BeHg3SeTe3 (R3m)

BeHg3SeTe3 was derived from MgHg3SeTe3 (R3m; itself made from HgTe by substitution) by replacing Mg by Be.

Method
Our DFT code relaxed the cell in r2SCAN, with our DFT code's soft PAW datasets, plane waves to 500 eV, Gaussian smearing of 0.02 eV. A copy was also relaxed with the hybrid HSE06 (our DFT code) and PBEsol (our DFT code).

Computing times, on virtual CPUs of a shared AMD EPYC server
Method | k-points | One run
r2SCAN (our DFT code) | 6×6×6 | 2.3 min on 1 CPU
PBEsol (our DFT code) | 6×6×6 | 39 s on 1 CPU
revTPSS (VASP) | 6×6×6 | not given
PBE0 (VASP) | 4×4×4 | not given
HSE06 (our DFT code) | 4×4×4 | 92 s on 2 CPUs
One run is the wall time to compute the 8-atom cell from scratch, at fixed geometry with those k-points, plus any analysis of its bands, orbitals and charges, which differs between methods. Semilocal runs correct the energies, forces and stresses of HSE06 (our DFT code) for a coarse k-mesh, and a single run's time leaves them out.

Spin-orbit coupling is left out of the properties listed below, though the crystal holds Hg and Te. The HSE06 k-mesh is coarse, which can put its gap about 0.1 eV off.

Properties
Band gap (eV): r2SCAN gives 0.00, HSE06 gives 0.18, PBEsol gives 0.00
Formation energy (eV/atom): r2SCAN gives −0.214, HSE06 gives −0.278, PBEsol gives −0.151
Volume per atom (Å³): r2SCAN gives 30.70, HSE06 gives 30.51, PBEsol gives 29.87
Bulk modulus (GPa): PBEsol gives 47

It has no band gap in r2SCAN. PBE0 typically makes a semiconductor's gap 0.5 eV too wide. The hybrid PBE0 in the program VASP disagrees on the band gap, giving 0.72 eV.

Stability
At 0 K, r2SCAN finds no imaginary vibration at the zone centre.

Structure
The crystal is trigonal (R3m). Its primitive cell in JSON:
{"lattice_angstrom": [[4.4119, 0.0, 0.0], [2.2059, -3.8208, 0.0], [-2.2059, 1.2736, -14.572]], "species": ["Be", "Se", "Te", "Te", "Te", "Hg", "Hg", "Hg"], "fractional": [[0.2487, 0.2487, 0.7461], [0.4403, 0.4403, 0.3209], [0.9309, 0.9309, 0.7926], [0.1934, 0.1934, 0.58], [0.6885, 0.6885, 0.0655], [0.995, 0.995, 0.9849], [0.5005, 0.5005, 0.5015], [0.7528, 0.7528, 0.2584]]}